Crystal record: AgAu2In3 (P3m1)

This crystal was derived from NiAu2In3 (P3m1; itself made from Au by substitution) by replacing Ni by Cu, then replacing Cu by Ag.

How was it computed?
PBEsol: plane-wave DFT (VASP), gave the structure
PET-OMat-S: machine-learned potential, relaxed for itself

Computing times, on virtual CPUs of a shared server
Method | k-points | One run
PBEsol (VASP) | 12×12×3 | not given
r2SCAN (GPAW) | 12×12×3 | 6.2 min on 2 CPUs
PET-OMat-S | n/a | under 1 s on 1 CPU
One run is the wall time to compute the 6-atom cell from scratch, at fixed geometry with those k-points, plus any analysis of its bands, orbitals and charges, which differs between methods.

A machine-learned potential finds that this structure, once disturbed, distorts and gains at least 49 meV per atom. The density of states is a broadened average over interpolated bands, and can be 20% or more from the value at the Fermi level itself.

Where are the atoms?
The crystal is trigonal, P3m1 (No. 156), with a = 3.288 Å, c = 13.260 Å. Its sites are Ag 1b (1/3, 2/3, 0.5682); In 1b (1/3, 2/3, 0.2561), 1b (1/3, 2/3, 0.9324), 1c (2/3, 1/3, 0.7340); Au 1c (2/3, 1/3, 0.0963), 1c (2/3, 1/3, 0.4130).

What does the calculation predict?
Property | Method and value
Formation energy (eV/atom) | PBEsol gives −0.004, PET-OMat-S gives −0.043
Volume per atom (Å³) | PBEsol gives 20.69, PET-OMat-S gives 22.70
Density of states at E_F (states/eV per atom) | PBEsol gives 0.43

It has no band gap in PBEsol.

What is known of its stability?
At 0 K, PET-OMat-S finds almost no stiffness against one strain.